Relaxed structures: Ca4Bi2O

In Ca4Bi2O, every Ca atom was replaced by Mg, Sr or Cd. Each began in the structure of Ca4Bi2O, and the atoms and the lattice relaxed within its symmetry.

Ca4Bi2O (I4/mmm), relaxed in vdW-DF3-opt1 (Quantum ESPRESSO):
{"group": "I4/mmm", "cell": {"a": 4.689, "c": 16.306}, "sites": [["Bi", "4e", 0, 0, 0.1411], ["Ca", "4c", 0, 0.5, 0], ["Ca", "4e", 0, 0, 0.3374], ["O", "2b", 0, 0, 0.5]]}

Ca4Bi2O (I4/mmm), relaxed in LDA (our DFT code):
{"group": "I4/mmm", "cell": {"a": 4.634, "c": 16.097}, "sites": [["Bi", "4e", 0, 0, 0.1412], ["Ca", "4c", 0, 0.5, 0], ["Ca", "4e", 0, 0, 0.3382], ["O", "2b", 0, 0, 0.5]]}

Ca4Bi2O (I4/mmm), relaxed in HSEsol (our DFT code):
{"group": "I4/mmm", "cell": {"a": 4.691, "c": 16.378}, "sites": [["Bi", "4e", 0, 0, 0.1405], ["Ca", "4c", 0, 0.5, 0], ["Ca", "4e", 0, 0, 0.3369], ["O", "2b", 0, 0, 0.5]]}

Mg4Bi2O (I4/mmm), relaxed in vdW-DF3-opt1 (Quantum ESPRESSO):
{"group": "I4/mmm", "cell": {"a": 4.397, "c": 14.593}, "sites": [["Bi", "4e", 0, 0, 0.1471], ["Mg", "4c", 0, 0.5, 0], ["Mg", "4e", 0, 0, 0.3495], ["O", "2b", 0, 0, 0.5]]}

Mg4Bi2O (I4/mmm), relaxed in LDA (our DFT code):
{"group": "I4/mmm", "cell": {"a": 4.35, "c": 14.445}, "sites": [["Bi", "4e", 0, 0, 0.1473], ["Mg", "4c", 0, 0.5, 0], ["Mg", "4e", 0, 0, 0.3502], ["O", "2b", 0, 0, 0.5]]}

Mg4Bi2O (I4/mmm), relaxed in HSEsol (our DFT code):
{"group": "I4/mmm", "cell": {"a": 4.372, "c": 14.517}, "sites": [["Bi", "4e", 0, 0, 0.1469], ["Mg", "4c", 0, 0.5, 0], ["Mg", "4e", 0, 0, 0.3497], ["O", "2b", 0, 0, 0.5]]}

Sr4Bi2O (I4/mmm), relaxed in LDA (our DFT code):
{"group": "I4/mmm", "cell": {"a": 4.915, "c": 17.099}, "sites": [["Bi", "4e", 0, 0, 0.1394], ["O", "2b", 0, 0, 0.5], ["Sr", "4c", 0, 0.5, 0], ["Sr", "4e", 0, 0, 0.3342]]}

Sr4Bi2O (I4/mmm), relaxed in HSEsol (our DFT code):
{"group": "I4/mmm", "cell": {"a": 4.964, "c": 17.362}, "sites": [["Bi", "4e", 0, 0, 0.1389], ["O", "2b", 0, 0, 0.5], ["Sr", "4c", 0, 0.5, 0], ["Sr", "4e", 0, 0, 0.3333]]}

Cd4Bi2O (I4/mmm), unstable to distortion according to a learned potential, relaxed in vdW-DF3-opt1 (Quantum ESPRESSO):
{"group": "I4/mmm", "cell": {"a": 4.708, "c": 14.848}, "sites": [["Bi", "4e", 0, 0, 0.1446], ["Cd", "4c", 0, 0.5, 0], ["Cd", "4e", 0, 0, 0.3412], ["O", "2b", 0, 0, 0.5]]}

Cd4Bi2O (I4/mmm), unstable to distortion according to a learned potential, relaxed in LDA (our DFT code):
{"group": "I4/mmm", "cell": {"a": 4.617, "c": 14.647}, "sites": [["Bi", "4e", 0, 0, 0.1456], ["Cd", "4c", 0, 0.5, 0], ["Cd", "4e", 0, 0, 0.3421], ["O", "2b", 0, 0, 0.5]]}

Cd4Bi2O (I4/mmm), unstable to distortion according to a learned potential, relaxed in HSEsol (our DFT code):
{"group": "I4/mmm", "cell": {"a": 4.713, "c": 14.463}, "sites": [["Bi", "4e", 0, 0, 0.1433], ["Cd", "4c", 0, 0.5, 0], ["Cd", "4e", 0, 0, 0.3417], ["O", "2b", 0, 0, 0.5]]}

Cd4Bi2O (I4/mmm), unstable to distortion according to a learned potential, relaxed in HSE06 (our DFT code):
{"group": "I4/mmm", "cell": {"a": 4.807, "c": 14.503}, "sites": [["Bi", "4e", 0, 0, 0.1424], ["Cd", "4c", 0, 0.5, 0], ["Cd", "4e", 0, 0, 0.3418], ["O", "2b", 0, 0, 0.5]]}

Sr4Bi2O (I4/mmm), held on the lattice of Ca4Bi2O, relaxed in r2SCAN (our DFT code):
{"group": "I4/mmm", "cell": {"a": 4.735, "c": 16.515}, "sites": [["Bi", "4e", 0, 0, 0.1413], ["O", "2b", 0, 0, 0.5], ["Sr", "4c", 0, 0.5, 0], ["Sr", "4e", 0, 0, 0.3329]]}

Sr4Bi2O (I4/mmm), held on the lattice of Ca4Bi2O, relaxed in PBEsol (VASP):
{"group": "I4/mmm", "cell": {"a": 4.699, "c": 16.363}, "sites": [["Bi", "4e", 0, 0, 0.1417], ["O", "2b", 0, 0, 0.5], ["Sr", "4c", 0, 0.5, 0], ["Sr", "4e", 0, 0, 0.3333]]}

Sr4Bi2O (I4/mmm), held on the lattice of Ca4Bi2O, relaxed in vdW-DF3-opt1 (Quantum ESPRESSO):
{"group": "I4/mmm", "cell": {"a": 4.69, "c": 16.302}, "sites": [["Bi", "4e", 0, 0, 0.1418], ["O", "2b", 0, 0, 0.5], ["Sr", "4c", 0, 0.5, 0], ["Sr", "4e", 0, 0, 0.3335]]}

Sr4Bi2O (I4/mmm), held on the lattice of Ca4Bi2O, relaxed in LDA (our DFT code):
{"group": "I4/mmm", "cell": {"a": 4.635, "c": 16.092}, "sites": [["Bi", "4e", 0, 0, 0.1421], ["O", "2b", 0, 0, 0.5], ["Sr", "4c", 0, 0.5, 0], ["Sr", "4e", 0, 0, 0.334]]}

Sr4Bi2O (I4/mmm), held on the lattice of Ca4Bi2O, relaxed in HSEsol (our DFT code):
{"group": "I4/mmm", "cell": {"a": 4.692, "c": 16.375}, "sites": [["Bi", "4e", 0, 0, 0.1414], ["O", "2b", 0, 0, 0.5], ["Sr", "4c", 0, 0.5, 0], ["Sr", "4e", 0, 0, 0.3332]]}

Sr4Bi2O (I4/mmm), held on the lattice of Ca4Bi2O, relaxed in HSE06 (our DFT code):
{"group": "I4/mmm", "cell": {"a": 4.737, "c": 16.561}, "sites": [["Bi", "4e", 0, 0, 0.1412], ["O", "2b", 0, 0, 0.5], ["Sr", "4c", 0, 0.5, 0], ["Sr", "4e", 0, 0, 0.3327]]}
